Relaxed structures: WSi2

The outermost plane of Si on both faces of a (001) film of WSi2 was replaced by Ge or As. The film has 9 atoms in its cell. They relaxed, at the in-plane lattice that an earlier step gave it.

A (001) film of WSi2, about 12 Å thick, relaxed in PBE (GPAW):
9
Lattice="3.2293 0 0 0 3.2293 0 0 0 23.4735" pbc="T T F"
Si 0 0 6.558
W 1.615 1.615 7.824
Si 0 0 9.106
Si 1.615 1.615 10.413
W 0 0 11.737
Si 1.615 1.615 13.061
Si 0 0 14.368
W 1.615 1.615 15.649
Si 0 0 16.916

A (001) film of WSi2, about 12 Å thick, with Ge for the outermost Si, relaxed in PBE (GPAW):
9
Lattice="3.2293 0 0 0 3.2293 0 0 0 23.3445" pbc="T T F"
Ge 0 0 6.257
W 1.615 1.615 7.776
Si 0 0 9.002
Si 1.615 1.615 10.352
W 0 0 11.672
Si 1.615 1.615 12.992
Si 0 0 14.343
W 1.615 1.615 15.568
Ge 0 0 17.088

A (001) film of WSi2, about 12 Å thick, with As for the outermost Si, relaxed in PBE (GPAW):
9
Lattice="3.2293 0 0 0 3.2293 0 0 0 23.3445" pbc="T T F"
As 0 0 6.214
W 1.615 1.615 7.76
Si 0 0 9.019
Si 1.615 1.615 10.348
W 0 0 11.672
Si 1.615 1.615 12.997
Si 0 0 14.326
W 1.615 1.615 15.585
As 0 0 17.13
